Hexagonal KInSiS4 from first principles

The starting structure is that of KAlSiO4 (P6_3), with Al replaced by In and O replaced by S.

How was it computed?
We optimised the atoms and lattice with plane-wave PBE in Quantum ESPRESSO, keeping the symmetry. We then ran the hybrid HSE06@PBE (GPAW) on the result. For comparison we relaxed it with the machine-learned potential MACE-MPA-0.

Computing times, on virtual CPUs of a shared server
Method | k-points | One run
PBE (Quantum ESPRESSO) | 5×5×2 | 2.3 min on 8 CPUs
r2SCAN (VASP) | 5×5×2 | not given
HSE06@PBE (GPAW) | 3×3×1 | not given
MACE-MPA-0 | n/a | under 1 s on 1 CPU
One run is the wall time to compute the 14-atom cell from scratch, at fixed geometry with those k-points, plus any analysis of its bands, orbitals and charges, which differs between methods.

A machine-learned potential finds that this structure, once disturbed, distorts and gains at least 71 meV per atom. The HSE06@PBE k-mesh misses a band edge, which was reached by a step of 0.17 eV along the PBE bands. The formation energy's elemental references include the S8 molecule.

What does the calculation predict?
Property | Method and value
Band gap (eV) | PBE gives 1.64, HSE06@PBE gives 2.66
Formation energy (eV/atom) | PBE gives −0.772, MACE-MPA-0 gives −0.758
Volume per atom (Å³) | PBE gives 29.33, MACE-MPA-0 gives 29.67

In PBE the gap is indirect; the valence edge is mainly S p. PBEsol+D3(BJ) in the program VASP disagrees on the volume per atom, giving 26.94 Å³.

What is known of its stability?
At 0 K, MACE-MPA-0 finds it unstable, with imaginary vibration at the zone centre (down to 76i cm⁻¹).

Where are the atoms?
The crystal is hexagonal (P63). Its primitive cell in POSCAR format:
KInSiS4
1.0
6.3741 0 0
-3.187 5.5201 0
0 0 11.6715
Si S K In
2 8 2 2
Direct
0.6667 0.3333 0.9304
0.3333 0.6667 0.4304
0.9553 0.673 0.9935
0.2823 0.9553 0.4935
0.673 0.7177 0.4935
0.327 0.2823 0.9935
0.7177 0.0447 0.9935
0.0447 0.327 0.4935
0.6667 0.3333 0.7503
0.3333 0.6667 0.2503
0 0 0.7503
0 0 0.2503
0.3333 0.6667 0.029
0.6667 0.3333 0.529